Relaxed structures: Ag2CuSn

Biaxial strain was applied to Ag2CuSn in the (001) plane. Positive strain is tensile. Indices refer to the conventional cell of the ordered crystal (Pmm2). The atoms and the rest of the lattice relaxed, so that the only stress is the imposed one.

Ag2CuSn (Pmm2), relaxed in PBEsol (VASP):
{"group": "Pmm2", "cell": {"a": 4.594, "b": 5.9, "c": 4.964}, "sites": [["Ag", "1b", 0, 0.5, 0.3228], ["Ag", "1c", 0.5, 0, 0.6799], ["Ag", "2h", 0.5, 0.2488, 0.1605], ["Cu", "2g", 0, 0.2514, 0.8331], ["Sn", "1a", 0, 0, 0.33], ["Sn", "1d", 0.5, 0.5, 0.6801]]}

Ag2CuSn (Pmm2), relaxed in PBE (CP2K):
{"group": "Pmm2", "cell": {"a": 4.732, "b": 6.092, "c": 5.087}, "sites": [["Ag", "1b", 0, 0.5, 0.3177], ["Ag", "1c", 0.5, 0, 0.6845], ["Ag", "2h", 0.5, 0.2485, 0.1621], ["Cu", "2g", 0, 0.2641, 0.8321], ["Sn", "1a", 0, 0, 0.3301], ["Sn", "1d", 0.5, 0.5, 0.6794]]}

Ag2CuSn (Pmm2), -1.6% biaxial strain in the (001) plane, relaxed in PBEsol (VASP):
{"group": "Pmm2", "cell": {"a": 4.521, "b": 5.805, "c": 5.081}, "sites": [["Ag", "1b", 0, 0.5, 0.3226], ["Ag", "1c", 0.5, 0, 0.681], ["Ag", "2h", 0.5, 0.2485, 0.1554], ["Cu", "2g", 0, 0.2521, 0.8358], ["Sn", "1a", 0, 0, 0.3372], ["Sn", "1d", 0.5, 0.5, 0.6768]]}

Ag2CuSn (Pmm2), -0.8% biaxial strain in the (001) plane, relaxed in PBEsol (VASP):
{"group": "Pmm2", "cell": {"a": 4.558, "b": 5.852, "c": 5.02}, "sites": [["Ag", "1b", 0, 0.5, 0.3229], ["Ag", "1c", 0.5, 0, 0.6802], ["Ag", "2h", 0.5, 0.2486, 0.158], ["Cu", "2g", 0, 0.2519, 0.8345], ["Sn", "1a", 0, 0, 0.3333], ["Sn", "1d", 0.5, 0.5, 0.6786]]}

Ag2CuSn (Pmm2), +0.8% biaxial strain in the (001) plane, relaxed in PBEsol (VASP):
{"group": "Pmm2", "cell": {"a": 4.632, "b": 5.947, "c": 4.913}, "sites": [["Ag", "1b", 0, 0.5, 0.3227], ["Ag", "1c", 0.5, 0, 0.6797], ["Ag", "2h", 0.5, 0.2489, 0.1626], ["Cu", "2g", 0, 0.251, 0.8321], ["Sn", "1a", 0, 0, 0.3271], ["Sn", "1d", 0.5, 0.5, 0.6811]]}

Ag2CuSn (Pmm2), +1.6% biaxial strain in the (001) plane, relaxed in PBEsol (VASP):
{"group": "Pmm2", "cell": {"a": 4.668, "b": 5.994, "c": 4.868}, "sites": [["Ag", "1b", 0, 0.5, 0.3222], ["Ag", "1c", 0.5, 0, 0.6798], ["Ag", "2h", 0.5, 0.249, 0.1646], ["Cu", "2g", 0, 0.2501, 0.8309], ["Sn", "1a", 0, 0, 0.3245], ["Sn", "1d", 0.5, 0.5, 0.6824]]}

Ag2CuSn (Pmm2), +1.6% biaxial strain in the (001) plane, relaxed in PBE (CP2K):
{"group": "Pmm2", "cell": {"a": 4.801, "b": 6.185, "c": 4.992}, "sites": [["Ag", "1b", 0, 0.5, 0.3161], ["Ag", "1c", 0.5, 0, 0.6844], ["Ag", "2h", 0.5, 0.2488, 0.1674], ["Cu", "2g", 0, 0.2498, 0.8281], ["Sn", "1a", 0, 0, 0.3239], ["Sn", "1d", 0.5, 0.5, 0.6846]]}

Ag2CuSn (Pmm2), +1.6% biaxial strain in the (001) plane, other dimensions held, relaxed in PBEsol (VASP):
{"group": "Pmm2", "cell": {"a": 4.668, "b": 5.994, "c": 4.964}, "sites": [["Ag", "1b", 0, 0.5, 0.3214], ["Ag", "1c", 0.5, 0, 0.6801], ["Ag", "2h", 0.5, 0.2488, 0.1618], ["Cu", "2g", 0, 0.251, 0.833], ["Sn", "1a", 0, 0, 0.3278], ["Sn", "1d", 0.5, 0.5, 0.681]]}
